Relaxed structures: SrCu2B2O6

In SrCu2B2O6, one Cu atom in 8 was replaced by Fe, Ag or Sb. All runs used one cell of 44 atoms, in which the atoms and the lattice relaxed.

SrCu2B2O6 (I4/mcm), spin-polarized, not the ground state, relaxed in r2SCAN:
{"group": "I4/mcm", "cell": {"a": 9.018, "c": 6.646}, "sites": [["B", "8h", 0.2049, 0.2951, 0], ["Cu", "8h", 0.1137, 0.3863, 0.5], ["O", "8h", 0.0983, 0.4017, 0], ["O", "16k", 0.1453, 0.1731, 0.5], ["Sr", "4a", 0, 0, 0.25]]}

SrCu2B2O6 (I4/mcm), spin-polarized, not the ground state, relaxed in PBEsol:
{"group": "I4/mcm", "cell": {"a": 8.996, "c": 6.652}, "sites": [["B", "8h", 0.2046, 0.2954, 0], ["Cu", "8h", 0.1139, 0.3861, 0.5], ["O", "8h", 0.0977, 0.4023, 0], ["O", "16k", 0.1446, 0.1725, 0.5], ["Sr", "4a", 0, 0, 0.25]]}

Fe substituting for Cu in SrCu2B2O6 (I4/mcm), 1 in 8, spin-polarized, not the ground state, relaxed in PBEsol:
44
Lattice="0 0 -6.6746 -0.0225 8.9938 0 8.9938 -0.0225 0" pbc="T T T"
Sr 8.971 0.004 -6.663
Sr 4.512 4.463 -6.663
O 5.361 0.853 -4.984
Cu 3.46 1.014 -4.984
O 1.52 1.334 -4.984
O 7.679 1.525 -4.984
B 6.323 1.815 -4.984
B 1.852 2.674 -4.984
O 3.198 2.958 -4.984
O 6.033 3.171 -4.984
Cu 7.962 3.454 -4.984
O 0.898 3.671 -4.984
O 8.157 5.384 -4.984
Fe 1.017 5.525 -4.984
O 2.866 5.75 -4.984
O 5.82 6.006 -4.984
B 7.16 6.337 -4.984
B 2.619 7.127 -4.984
O 1.242 7.374 -4.984
O 7.444 7.684 -4.984
Cu 5.499 7.945 -4.984
O 3.569 8.077 -4.984
Sr 8.971 0.004 -3.305
Sr 4.512 4.463 -3.305
O 3.613 0.871 -1.647
Cu 5.515 1.007 -1.647
O 7.44 1.286 -1.647
O 1.296 1.549 -1.647
B 2.653 1.834 -1.647
B 7.149 2.641 -1.647
O 5.794 2.932 -1.647
O 2.948 3.189 -1.647
Cu 1.021 3.475 -1.647
O 8.11 3.601 -1.647
O 0.864 5.372 -1.647
Cu 7.96 5.507 -1.647
O 6.035 5.782 -1.647
O 3.181 6.039 -1.647
B 1.825 6.333 -1.647
B 6.32 7.139 -1.647
O 7.675 7.433 -1.647
O 1.531 7.689 -1.647
Cu 3.453 7.961 -1.647
O 5.356 8.099 -1.647

Ag substituting for Cu in SrCu2B2O6 (I4/mcm), 1 in 8, spin-polarized, not the ground state, relaxed in r2SCAN:
44
Lattice="0 0 -6.6368 0.0573 9.0849 0 9.0849 0.0573 0" pbc="T T T"
Sr 4.567 4.578 -6.619
Sr 0.064 9.081 -6.619
O 5.446 0.932 -4.956
Cu 3.541 1.093 -4.956
O 1.617 1.287 -4.956
O 7.749 1.586 -4.956
B 6.4 1.887 -4.956
B 1.843 2.642 -4.956
O 3.177 3.013 -4.956
O 6.099 3.235 -4.956
O 0.821 3.53 -4.956
Cu 8.009 3.495 -4.956
O 8.101 5.392 -4.956
Ag 1.082 5.596 -4.956
O 3.154 6 -4.956
O 5.858 6.188 -4.956
B 7.213 6.414 -4.956
B 2.823 7.336 -4.956
O 1.486 7.668 -4.956
O 7.584 7.748 -4.956
Cu 5.664 8.112 -4.956
O 3.779 8.293 -4.956
Sr 4.567 4.578 -3.293
Sr 0.064 9.081 -3.293
O 3.658 0.912 -1.637
Cu 5.584 1.07 -1.637
O 7.519 1.372 -1.637
O 1.34 1.587 -1.637
B 2.693 1.876 -1.637
B 7.241 2.727 -1.637
O 5.885 3.005 -1.637
O 2.979 3.229 -1.637
Cu 1.05 3.515 -1.637
O 8.207 3.693 -1.637
O 0.931 5.445 -1.637
Cu 8.087 5.621 -1.637
O 6.158 5.911 -1.637
O 3.253 6.134 -1.637
B 1.898 6.412 -1.637
B 6.447 7.264 -1.637
O 7.8 7.55 -1.637
O 1.62 7.767 -1.637
Cu 3.557 8.071 -1.637
O 5.483 8.229 -1.637

Ag substituting for Cu in SrCu2B2O6 (I4/mcm), 1 in 8, spin-polarized, not the ground state, relaxed in PBEsol:
44
Lattice="0 0 -6.6461 0.0687 9.06 0 9.06 0.0687 0" pbc="T T T"
Sr 4.558 4.574 -6.628
Sr 0.079 9.053 -6.628
O 5.424 0.928 -4.963
Cu 3.526 1.098 -4.963
O 1.603 1.289 -4.963
O 7.733 1.578 -4.963
B 6.379 1.883 -4.963
B 1.833 2.648 -4.963
O 3.172 3.017 -4.963
O 6.074 3.237 -4.963
O 0.81 3.541 -4.963
Cu 7.979 3.483 -4.963
O 8.105 5.374 -4.963
Ag 1.094 5.59 -4.963
O 3.165 5.983 -4.963
O 5.854 6.168 -4.963
B 7.212 6.398 -4.963
B 2.827 7.322 -4.963
O 1.487 7.661 -4.963
O 7.582 7.736 -4.963
Cu 5.662 8.091 -4.963
O 3.785 8.281 -4.963
Sr 4.558 4.574 -3.297
Sr 0.079 9.053 -3.297
O 3.656 0.908 -1.64
Cu 5.572 1.077 -1.64
O 7.507 1.371 -1.64
O 1.333 1.58 -1.64
B 2.691 1.872 -1.64
B 7.228 2.732 -1.64
O 5.867 3.011 -1.64
O 2.979 3.23 -1.64
Cu 1.053 3.506 -1.64
O 8.194 3.699 -1.64
O 0.931 5.427 -1.64
Cu 8.071 5.617 -1.64
O 6.144 5.897 -1.64
O 3.259 6.116 -1.64
B 1.898 6.394 -1.64
B 6.436 7.255 -1.64
O 7.795 7.544 -1.64
O 1.62 7.755 -1.64
Cu 3.556 8.051 -1.64
O 5.472 8.22 -1.64

Sb substituting for Cu in SrCu2B2O6 (I4/mcm), 1 in 8, spin-polarized, not the ground state, relaxed in PBEsol:
44
Lattice="-0.0502 -0.0502 -6.7379 -0.0382 8.9706 0.0684 8.9706 -0.0382 0.0684" pbc="T T T"
Cu 7.867 3.368 -5.321
O 3.522 8.032 -5.294
O 0.847 3.602 -5.226
O 8.063 5.319 -5.157
O 1.472 1.275 -5.089
O 7.59 1.437 -5.066
B 1.804 2.607 -5.053
O 5.936 3.091 -5.066
B 2.582 7.092 -5.098
B 6.246 1.747 -4.956
O 2.848 5.724 -4.96
O 5.735 5.944 -5.02
B 7.067 6.276 -4.985
O 1.214 7.358 -4.96
Cu 3.41 0.96 -4.949
O 3.123 2.923 -4.868
Cu 5.42 7.881 -4.88
O 7.384 7.595 -4.8
O 5.294 0.795 -4.727
Sb 0.896 5.406 -4.206
Sr 8.898 0.064 -3.277
Sr 4.562 4.399 -3.277
O 3.569 0.874 -2.062
O 5.335 8.04 -1.993
Cu 5.49 0.992 -1.904
B 2.633 1.826 -1.764
Cu 3.418 7.928 -1.822
O 1.277 1.552 -1.678
B 6.287 7.105 -1.695
O 7.423 1.284 -1.637
O 5.783 2.924 -1.637
O 2.95 3.161 -1.562
O 6.013 5.749 -1.609
O 3.135 5.998 -1.61
O 1.488 7.644 -1.61
B 7.118 2.619 -1.455
O 7.622 7.422 -1.494
B 1.8 6.31 -1.392
Cu 1.019 3.474 -1.306
Cu 7.935 5.491 -1.238
O 8.051 3.552 -1.065
O 0.878 5.388 -0.981
Sr 8.94 -0.022 0.059
Sr 4.477 4.441 0.059
